Crystal record: Lu8C3N (R-3m)

This crystal was derived from Y8C3N (R-3m) by replacing Y by Lu.

r2SCAN: meta-GGA DFT (our DFT code), gave the structure
HSE06: hybrid DFT (our DFT code), relaxed for itself
PBEsol: plane-wave DFT (our DFT code), relaxed for itself
PET-MAD-S 1.6: machine-learned potential, relaxed for itself

Computing times, on virtual CPUs of a shared AMD EPYC server
Method | k-points | One run
r2SCAN (our DFT code) | 6×6×6 | 1.8 min on 1 CPU
r2SCAN (VASP) | 6×6×6 | not given
PBEsol (our DFT code) | 6×6×6 | 70 s on 1 CPU
r2SCAN+SOC (our DFT code) | 6×6×6 | 68 s on 4 CPUs
HSE12s (our DFT code) | 6×6×6 | 88 s on 12 CPUs
HSE06 (our DFT code) | 6×6×6 | 1.9 min on 12 CPUs
PET-MAD-S 1.6 | n/a | under 1 s on 1 CPU
One run is the wall time to compute the 12-atom cell from scratch, at fixed geometry with those k-points, plus any analysis of its bands, orbitals and charges, which differs between methods.

The formation energy's elemental references include diamond-cubic C. HSE06 tends to make a metal's bands too wide and its moments too large, so a GGA is often nearer to measurement. The density of states is a broadened average over interpolated bands, and can be 20% or more from the value at the Fermi level itself.

data_Lu8C3N
_symmetry_space_group_name_H-M 'R-3m'
_symmetry_Int_Tables_number 166
_cell_length_a 6.928
_cell_length_b 6.928
_cell_length_c 17.279
_cell_angle_alpha 90
_cell_angle_beta 90
_cell_angle_gamma 120
loop_
_atom_site_label
_atom_site_fract_x
_atom_site_fract_y
_atom_site_fract_z
C1 0 0.5 0.5
N1 0 0 0.5
Lu1 0 0 0.2434
Lu2 0.167 0.334 0.0911

Method | Formation energy (eV/atom) | Volume per atom (Å³) | Bulk modulus (GPa) | Density of states within 0.4 eV of E_F (states/eV per atom)
r2SCAN | −0.741 | 19.95 | n/a | 0.50
HSE06 | −0.657 | 20.35 | n/a | 0.33
PBEsol | −0.605 | 19.36 | n/a | 0.64
PET-MAD-S 1.6 | −0.681 | 20.25 | 60 | n/a

It has no band gap in r2SCAN, and the states at the Fermi level are mainly Lu d. It has none in HSE12s or HSE06 either.

At 0 K, PET-MAD-S 1.6 finds no imaginary vibration at the zone centre.